Computed properties of TaSiC2 (Pmn21)

TaSiC2 was built from WSiC2 (Pmn21; itself made from SiC by substitution) by replacing W by Ta.

Our DFT code relaxed the cell in r2SCAN, with our DFT code's soft PAW datasets, plane waves to 500 eV, Gaussian smearing of 0.1 eV. A copy was also relaxed with PBEsol (our DFT code).

Computing times, on virtual CPUs of a shared AMD EPYC server
Method | k-points | One run
r2SCAN (our DFT code) | 12×6×8 | 64 s on 1 CPU
PBEsol (our DFT code) | 12×6×8 | 55 s on 1 CPU
LAK (VASP) | 12×6×8 | not given
HSE06 (our DFT code) | 10×5×7 | 56 s on 4 CPUs
One run is the wall time to compute the 8-atom cell from scratch, at fixed geometry with those k-points, plus any analysis of its bands, orbitals and charges, which differs between methods.

The formation energy's elemental references include diamond-cubic C. The resistivity is only the part that phonons cause in a perfect, ordered crystal, by the Boltzmann equation with harmonic phonons and no thermal expansion. In tests, half of 74 compounds measured 1.1 to 2 times r2SCAN's value, or 1.2 to 2.1 times PBEsol's, in part from their defects. A quarter measured more, carbides often several times as much, and a few about a third less than was computed. Spin-orbit coupling is left out, and can matter with Ta: in tests with Ta, W, Re, Ir and Pt, leaving it out put the resistivity 4 to 36% low. The mean over directions is the inverse of the mean conductivity, and is near a polycrystal's value.

data_TaSiC2
_symmetry_space_group_name_H-M 'Pmn21'
_symmetry_Int_Tables_number 31
_cell_length_a 3.189
_cell_length_b 6.79
_cell_length_c 4.487
_cell_angle_alpha 90
_cell_angle_beta 90
_cell_angle_gamma 90
loop_
_atom_site_label
_atom_site_fract_x
_atom_site_fract_y
_atom_site_fract_z
C1 0 0.845 0.9773
C2 0 0.3941 0.013
Si1 0 0.6115 0.7467
Ta1 0 0.1273 0.763

Property | r2SCAN | PBEsol
Formation energy (eV/atom) | −0.032 | 0.078
Volume per atom (Å³) | 12.14 | 12.03
Resistivity from phonons at 300 K (mean over directions), in μΩ cm | 68.8 | 68.9
Bulk modulus (GPa) | n/a | 211

It has no band gap in r2SCAN. It has none in HSE06 either. The machine-learned potential MACE-MPA-0 disagrees on the bulk modulus, giving 146 GPa.

At 0 K, r2SCAN finds no imaginary vibration in a supercell of 192 atoms.